Crystal record: TaSi5C6 (R3)

TaSi5C6 was derived from TiSi5C6 (R3; itself made from SiC by substitution) by replacing Ti by Ta.

We optimised the atoms and lattice with plane-wave PBE in VASP, keeping the symmetry. For comparison we relaxed it with the machine-learned potential PET-OMAD-S.

Computing times, on virtual CPUs of a shared server
Method | k-points | One run
PBE (VASP) | 8×8×8 | 3.4 min on 2 CPUs
PET-OMAD-S | n/a | under 1 s on 1 CPU
One run is the wall time to compute the 12-atom cell from scratch, at fixed geometry with those k-points, plus any analysis of its bands, orbitals and charges, which differs between methods.

The density of states is a broadened average over interpolated bands, and can be 20% or more from the value at the Fermi level itself. The orbitals' densities at the program's own Fermi level add up to more than the PBE density of states. Two such values in three are over 10% too low, and some by half. The formation energy's elemental references include diamond-cubic C.

Property | PBE | PET-OMAD-S
Formation energy (eV/atom) | −0.044 | −0.074
Volume per atom (Å³) | 11.07 | 10.99
Bulk modulus (GPa) | n/a | 202
Density of states within 0.4 eV of E_F (states/eV per atom) | 0.22 | n/a

It has no band gap in PBE, and the states at the Fermi level are mainly Ta d. The tight-binding model GFN1-xTB disagrees on the density of states within 0.4 eV of E_F, giving 0.35 states/eV per atom.

At 0 K, PET-OMAD-S finds no imaginary vibration at the zone centre.

The crystal is trigonal (R3). Its primitive cell in fractional coordinates:
a, b, c = 5.96, 5.96, 5.96 Å; α, β, γ = 55.16°, 55.16°, 55.16°
C 0.001 0.7463 0.3761
C 0.8748 0.8748 0.8748
C 0.3761 0.001 0.7463
C 0.2095 0.2095 0.2095
C 0.7463 0.3761 0.001
C 0.5323 0.5323 0.5323
Si 0.1531 0.8462 0.4998
Si 0.6612 0.6612 0.6612
Si 0.4998 0.1531 0.8462
Si 0.9987 0.9987 0.9987
Si 0.8462 0.4998 0.1531
Ta 0.351 0.351 0.351